Relaxed structures: Sc2InN3

In Sc2InN3, every In atom was replaced by Al or Ga. Each began in the structure of Sc2InN3, and the atoms and the lattice relaxed within its symmetry.

Sc2InN3 (Immm), relaxed in PBEsol (Quantum ESPRESSO):
{"group": "Immm", "cell": {"a": 3.215, "b": 4.531, "c": 9.563}, "sites": [["In", "2a", 0, 0, 0], ["N", "2d", 0, 0.5, 0], ["N", "4j", 0, 0.5, 0.3241], ["Sc", "4i", 0, 0, 0.3328]]}

Sc2AlN3 (Immm), relaxed in PBEsol (Quantum ESPRESSO):
{"group": "Immm", "cell": {"a": 3.059, "b": 4.413, "c": 9.147}, "sites": [["Al", "2a", 0, 0, 0], ["N", "2d", 0, 0.5, 0], ["N", "4j", 0, 0.5, 0.3438], ["Sc", "4i", 0, 0, 0.3335]]}

Sc2GaN3 (Immm), held on the lattice of Sc2InN3, relaxed in PBEsol (Quantum ESPRESSO):
{"group": "Immm", "cell": {"a": 3.215, "b": 4.531, "c": 9.563}, "sites": [["Ga", "2a", 0, 0, 0], ["N", "2d", 0, 0.5, 0], ["N", "4j", 0, 0.5, 0.3363], ["Sc", "4i", 0, 0, 0.3351]]}
